Relaxed structures: Hf2PdP2

Films of Hf2PdP2 were cut with (10-10) or (11-20) faces. Each has the bulk's composition, and bare surfaces. Indices refer to the conventional cell of the ordered crystal (P63/mmc). The in-plane lattice was held at the bulk's, and all atoms relaxed.

Hf2PdP2 (P63/mmc), relaxed in PBEsol:
{"group": "P6_3/mmc", "cell": {"a": 3.897, "c": 12.593}, "sites": [["Hf", "4f", "1/3", "2/3", 0.6039], ["P", "2a", 0, 0, 0], ["P", "2c", "1/3", "2/3", 0.25], ["Pd", "2b", 0, 0, 0.25]]}

The (10-10) surface of Hf2PdP2 (P63/mmc), 13.5 Å film, relaxed in r2SCAN:
40
Lattice="3.9085 0 0 0 12.798 0 0 0 25.3757" pbc="T T F"
P 0 3.2 6.548
Hf 0 7.772 6.929
Hf 0 11.425 6.929
Pd 1.954 9.599 7.376
P 1.954 0.118 7.58
Pd 1.954 3.2 7.551
P 1.954 6.281 7.58
P 0 9.599 8.746
Hf 0 1.358 8.751
Hf 0 5.041 8.751
P 1.954 3.2 9.821
Hf 1.954 7.739 9.825
Hf 1.954 11.458 9.825
Pd 0 3.2 10.983
P 0 6.418 11.003
Pd 0 9.599 10.987
P 0 12.779 11.003
Hf 1.954 1.33 12.094
Hf 1.954 5.069 12.094
P 1.954 9.599 12.14
P 0 3.2 13.235
Hf 0 7.729 13.282
Hf 0 11.468 13.282
P 1.954 0.019 14.373
Pd 1.954 3.2 14.389
P 1.954 6.38 14.373
Pd 1.954 9.599 14.392
Hf 0 1.34 15.551
Hf 0 5.059 15.551
P 0 9.599 15.554
P 1.954 3.2 16.63
Hf 1.954 7.757 16.625
Hf 1.954 11.44 16.625
P 0 6.517 17.796
Pd 0 9.599 17.825
P 0 12.68 17.796
Pd 0 3.2 18
Hf 1.954 1.373 18.447
Hf 1.954 5.026 18.447
P 1.954 9.599 18.828

The (10-10) surface of Hf2PdP2 (P63/mmc), 13.5 Å film, relaxed in PBEsol:
40
Lattice="3.8974 0 0 0 12.5928 0 0 0 25.3757" pbc="T T F"
P 0 3.148 6.548
Hf 0 7.619 6.944
Hf 0 11.271 6.944
Pd 1.949 9.445 7.402
P 1.949 0.158 7.586
Pd 1.949 3.148 7.557
P 1.949 6.138 7.586
P 0 9.445 8.749
Hf 0 1.342 8.793
Hf 0 4.954 8.793
P 1.949 3.148 9.834
Hf 1.949 7.615 9.813
Hf 1.949 11.274 9.813
Pd 0 3.148 11.001
P 0 6.332 11.01
Pd 0 9.445 10.988
P 0 12.557 11.01
Hf 1.949 1.308 12.088
Hf 1.949 4.989 12.088
P 1.949 9.445 12.131
P 0 3.148 13.244
Hf 0 7.604 13.288
Hf 0 11.285 13.288
P 1.949 0.035 14.366
Pd 1.949 3.148 14.388
P 1.949 6.261 14.366
Pd 1.949 9.445 14.375
P 0 9.445 15.541
Hf 0 1.318 15.563
Hf 0 4.978 15.563
P 1.949 3.148 16.627
Hf 1.949 7.639 16.583
Hf 1.949 11.251 16.583
P 0 6.454 17.79
Pd 0 9.445 17.819
P 0 12.435 17.79
Pd 0 3.148 17.974
Hf 1.949 1.322 18.431
Hf 1.949 4.974 18.431
P 1.949 9.445 18.827

The (11-20) surface of Hf2PdP2 (P63/mmc), 7.8 Å film, relaxed in r2SCAN:
40
Lattice="12.798 0 0 0 6.7696 0 0 0 18.846" pbc="T T F"
P 9.599 0.246 5.796
P 3.2 6.524 5.796
P 0 3.385 6.491
P 6.399 3.385 6.491
Pd 9.599 2.561 6.652
Pd 3.2 4.208 6.652
Hf 1.489 1.401 6.807
Hf 4.91 1.401 6.807
Hf 7.888 5.369 6.807
Hf 11.309 5.369 6.807
P 0 0 8.273
P 6.399 0 8.273
Pd 9.599 0.254 8.332
Pd 3.2 6.515 8.332
P 3.2 2.399 8.361
P 9.599 4.371 8.361
Hf 7.682 2.331 8.601
Hf 11.515 2.331 8.601
Hf 1.283 4.439 8.601
Hf 5.116 4.439 8.601
Hf 1.283 1.054 10.245
Hf 5.116 1.054 10.245
Hf 7.682 5.716 10.245
Hf 11.515 5.716 10.245
P 9.599 0.986 10.485
Pd 3.2 3.131 10.514
Pd 9.599 3.639 10.514
P 3.2 5.784 10.485
P 0 3.385 10.573
P 6.399 3.385 10.573
Hf 7.888 1.984 12.039
Hf 11.309 1.984 12.039
Hf 1.489 4.785 12.039
Hf 4.91 4.785 12.039
Pd 3.2 0.824 12.194
Pd 9.599 5.946 12.194
P 0 0 12.355
P 6.399 0 12.355
P 3.2 3.139 13.05
P 9.599 3.631 13.05

The (11-20) surface of Hf2PdP2 (P63/mmc), 7.8 Å film, relaxed in PBEsol:
40
Lattice="12.5928 0 0 0 6.7506 0 0 0 18.846" pbc="T T F"
P 9.445 0.324 5.834
P 3.148 6.427 5.834
P 0 3.375 6.493
P 6.296 3.375 6.493
Pd 9.445 2.622 6.654
Pd 3.148 4.129 6.654
Hf 1.466 1.391 6.79
Hf 4.83 1.391 6.79
Hf 7.763 5.36 6.79
Hf 11.126 5.36 6.79
P 0 0 8.272
P 6.296 0 8.272
Pd 9.445 0.265 8.328
Pd 3.148 6.485 8.328
P 3.148 2.346 8.386
P 9.445 4.405 8.386
Hf 7.562 2.333 8.607
Hf 11.327 2.333 8.607
Hf 1.265 4.418 8.607
Hf 5.031 4.418 8.607
Hf 1.265 1.043 10.239
Hf 5.031 1.043 10.239
Hf 7.562 5.708 10.239
Hf 11.327 5.708 10.239
P 9.445 1.029 10.46
Pd 3.148 3.11 10.518
Pd 9.445 3.641 10.518
P 3.148 5.721 10.46
P 0 3.375 10.574
P 6.296 3.375 10.574
Hf 7.763 1.985 12.056
Hf 11.126 1.985 12.056
Hf 1.466 4.766 12.056
Hf 4.83 4.766 12.056
Pd 3.148 0.754 12.192
Pd 9.445 5.997 12.192
P 0 0 12.353
P 6.296 0 12.353
P 3.148 3.052 13.012
P 9.445 3.699 13.012
